Relaxed structures: PbHfO3

Hydrostatic pressure was applied to PbHfO3. The atoms and the lattice relaxed at each pressure.

PbHfO3 (Pm-3m), at 3 GPa, relaxed in PBEsol (GPAW):
{"group": "Pm-3m", "cell": {"a": 4.103}, "sites": [["Hf", "1b", 0.5, 0.5, 0.5], ["O", "3c", 0, 0.5, 0.5], ["Pb", "1a", 0, 0, 0]]}

PbHfO3 (Pm-3m), at 6 GPa, relaxed in PBEsol (GPAW):
{"group": "Pm-3m", "cell": {"a": 4.082}, "sites": [["Hf", "1b", 0.5, 0.5, 0.5], ["O", "3c", 0, 0.5, 0.5], ["Pb", "1a", 0, 0, 0]]}

PbHfO3 (Pm-3m), at 12 GPa, relaxed in PBEsol (GPAW):
{"group": "Pm-3m", "cell": {"a": 4.045}, "sites": [["Hf", "1b", 0.5, 0.5, 0.5], ["O", "3c", 0, 0.5, 0.5], ["Pb", "1a", 0, 0, 0]]}
